Relaxed structures: Hf2N

In Hf2N at 4 GPa, every Hf atom was replaced by Ti or Zr. Each began in the structure of Hf2N, and the atoms and the lattice relaxed at 4 GPa within its symmetry.

Ti2N (P42/mnm), at 4 GPa, relaxed in r2SCAN (VASP):
{"group": "P4_2/mnm", "cell": {"a": 4.914, "c": 3.01}, "sites": [["N", "2a", 0, 0, 0], ["Ti", "4f", 0.2034, 0.7966, 0.5]]}

Ti2N (P42/mnm), at 4 GPa, relaxed in PBEsol (VASP):
{"group": "P4_2/mnm", "cell": {"a": 4.875, "c": 2.987}, "sites": [["N", "2a", 0, 0, 0], ["Ti", "4f", 0.2033, 0.7967, 0.5]]}

Zr2N (P42/mnm), at 4 GPa, relaxed in r2SCAN (VASP) (doubtful: two programs disagree under PBEsol):
{"group": "P4_2/mnm", "cell": {"a": 5.377, "c": 3.284}, "sites": [["N", "2a", 0, 0, 0], ["Zr", "4f", 0.2039, 0.7961, 0.5]]}

Zr2N (P42/mnm), at 4 GPa, relaxed in PBEsol (VASP) (doubtful: two programs disagree under PBEsol):
{"group": "P4_2/mnm", "cell": {"a": 5.332, "c": 3.255}, "sites": [["N", "2a", 0, 0, 0], ["Zr", "4f", 0.2042, 0.7958, 0.5]]}
